Relaxed structures: Sc3Al2N5

Biaxial strain was applied to Sc3Al2N5 in the (100) plane. Positive strain is tensile. Indices refer to the conventional cell of the ordered crystal (C2/m). On the cubic axes of the simpler crystal in which Al and Sc aren't told apart, (100) is of the type {211}. The atoms and the rest of the lattice relaxed, so that the only stress is the imposed one.

Sc3Al2N5 (C2/m), relaxed in r2SCAN (VASP):
{"group": "C2/m", "cell": {"a": 10.191, "b": 3.08, "c": 7.528, "beta": 119.73}, "sites": [["Al", "4i", 0.1031, 0.5, 0.4012], ["N", "2c", 0, 0, 0.5], ["N", "4i", 0.0934, 0.5, 0.8882], ["N", "4i", 0.2001, 0, 0.3186], ["Sc", "2a", 0, 0, 0], ["Sc", "4i", 0.1967, 0, 0.7894]]}

Sc3Al2N5 (C2/m), -3% biaxial strain in the (100) plane, relaxed in r2SCAN (VASP):
{"group": "C2/m", "cell": {"a": 10.19, "b": 2.988, "c": 7.302, "beta": 118.08}, "sites": [["Al", "4i", 0.0991, 0.5, 0.3993], ["N", "2c", 0, 0, 0.5], ["N", "4i", 0.0958, 0.5, 0.8895], ["N", "4i", 0.1961, 0, 0.3169], ["Sc", "2a", 0, 0, 0], ["Sc", "4i", 0.2001, 0, 0.7899]]}

Sc3Al2N5 (C2/m), -1.5% biaxial strain in the (100) plane, relaxed in r2SCAN (VASP):
{"group": "C2/m", "cell": {"a": 10.184, "b": 3.034, "c": 7.415, "beta": 118.91}, "sites": [["Al", "4i", 0.1014, 0.5, 0.4006], ["N", "2c", 0, 0, 0.5], ["N", "4i", 0.0945, 0.5, 0.8889], ["N", "4i", 0.1983, 0, 0.3179], ["Sc", "2a", 0, 0, 0], ["Sc", "4i", 0.1983, 0, 0.7897]]}

Sc3Al2N5 (C2/m), +1.5% biaxial strain in the (100) plane, relaxed in r2SCAN (VASP):
{"group": "C2/m", "cell": {"a": 10.21, "b": 3.126, "c": 7.641, "beta": 120.58}, "sites": [["Al", "4i", 0.1045, 0.5, 0.4012], ["N", "2c", 0, 0, 0.5], ["N", "4i", 0.0924, 0.5, 0.8874], ["N", "4i", 0.2015, 0, 0.3192], ["Sc", "2a", 0, 0, 0], ["Sc", "4i", 0.1952, 0, 0.789]]}

Sc3Al2N5 (C2/m), +1.5% biaxial strain in the (100) plane, relaxed in PBEsol (VASP):
{"group": "C2/m", "cell": {"a": 10.156, "b": 3.111, "c": 7.595, "beta": 120.37}, "sites": [["Al", "4i", 0.1032, 0.5, 0.4012], ["N", "2c", 0, 0, 0.5], ["N", "4i", 0.0937, 0.5, 0.8891], ["N", "4i", 0.201, 0, 0.3176], ["Sc", "2a", 0, 0, 0], ["Sc", "4i", 0.1966, 0, 0.7904]]}

Sc3Al2N5 (C2/m), +3% biaxial strain in the (100) plane, relaxed in r2SCAN (VASP):
{"group": "C2/m", "cell": {"a": 10.242, "b": 3.172, "c": 7.754, "beta": 121.45}, "sites": [["Al", "4i", 0.1058, 0.5, 0.401], ["N", "2c", 0, 0, 0.5], ["N", "4i", 0.0914, 0.5, 0.8866], ["N", "4i", 0.2027, 0, 0.3198], ["Sc", "2a", 0, 0, 0], ["Sc", "4i", 0.1937, 0, 0.7887]]}

Sc3Al2N5 (C2/m), +3% biaxial strain in the (100) plane, relaxed in PBEsol (VASP):
{"group": "C2/m", "cell": {"a": 10.18, "b": 3.157, "c": 7.707, "beta": 121.23}, "sites": [["Al", "4i", 0.1045, 0.5, 0.4012], ["N", "2c", 0, 0, 0.5], ["N", "4i", 0.0928, 0.5, 0.8884], ["N", "4i", 0.2023, 0, 0.318], ["Sc", "2a", 0, 0, 0], ["Sc", "4i", 0.1952, 0, 0.7902]]}

Sc3Al2N5 (C2/m), +3% biaxial strain in the (100) plane, other dimensions held, relaxed in r2SCAN (VASP):
{"group": "C2/m", "cell": {"a": 10.267, "b": 3.172, "c": 7.754, "beta": 120.47}, "sites": [["Al", "4i", 0.1061, 0.5, 0.4013], ["N", "2c", 0, 0, 0.5], ["N", "4i", 0.0917, 0.5, 0.8869], ["N", "4i", 0.2023, 0, 0.3199], ["Sc", "2a", 0, 0, 0], ["Sc", "4i", 0.193, 0, 0.7874]]}

Sc3Al2N5 (C2/m), +3% biaxial strain in the (100) plane, other dimensions held, relaxed in PBEsol (VASP):
{"group": "C2/m", "cell": {"a": 10.22, "b": 3.157, "c": 7.707, "beta": 120.3}, "sites": [["Al", "4i", 0.1047, 0.5, 0.4014], ["N", "2c", 0, 0, 0.5], ["N", "4i", 0.0932, 0.5, 0.8889], ["N", "4i", 0.2017, 0, 0.318], ["Sc", "2a", 0, 0, 0], ["Sc", "4i", 0.1946, 0, 0.7891]]}
